Relaxed structures: LaRuCrSi2

In LaRuCrSi2, every Cr atom was replaced by Mn or Co. Each began in the structure of LaRuCrSi2, and the atoms and the lattice relaxed within its symmetry.

LaRuCrSi2 (I-4m2), spin-polarized, relaxed in PBEsol (VASP):
{"group": "I-4m2", "cell": {"a": 4.109, "c": 10.232}, "sites": [["Cr", "2d", 0, 0.5, 0.75], ["La", "2a", 0, 0, 0], ["Ru", "2c", 0, 0.5, 0.25], ["Si", "4e", 0, 0, 0.3713]]}

LaRuCrSi2 (I-4m2), spin-polarized, relaxed in LDA (our DFT code):
{"group": "I-4m2", "cell": {"a": 4.078, "c": 10.146}, "sites": [["Cr", "2d", 0, 0.5, 0.75], ["La", "2a", 0, 0, 0], ["Ru", "2c", 0, 0.5, 0.25], ["Si", "4e", 0, 0, 0.3704]]}

LaRuMnSi2 (I-4m2), spin-polarized, relaxed in LDA (our DFT code) (doubtful):
{"group": "I-4m2", "cell": {"a": 4.064, "c": 10.039}, "sites": [["La", "2a", 0, 0, 0], ["Mn", "2d", 0, 0.5, 0.75], ["Ru", "2c", 0, 0.5, 0.25], ["Si", "4e", 0, 0, 0.3673]]}

LaRuCoSi2 (I-4m2), relaxed in PBEsol (VASP):
{"group": "I-4m2", "cell": {"a": 4.057, "c": 10.015}, "sites": [["Co", "2d", 0, 0.5, 0.75], ["La", "2a", 0, 0, 0], ["Ru", "2c", 0, 0.5, 0.25], ["Si", "4e", 0, 0, 0.3647]]}

LaRuCoSi2 (I-4m2), relaxed in LDA (our DFT code):
{"group": "I-4m2", "cell": {"a": 4.025, "c": 9.967}, "sites": [["Co", "2d", 0, 0.5, 0.75], ["La", "2a", 0, 0, 0], ["Ru", "2c", 0, 0.5, 0.25], ["Si", "4e", 0, 0, 0.364]]}
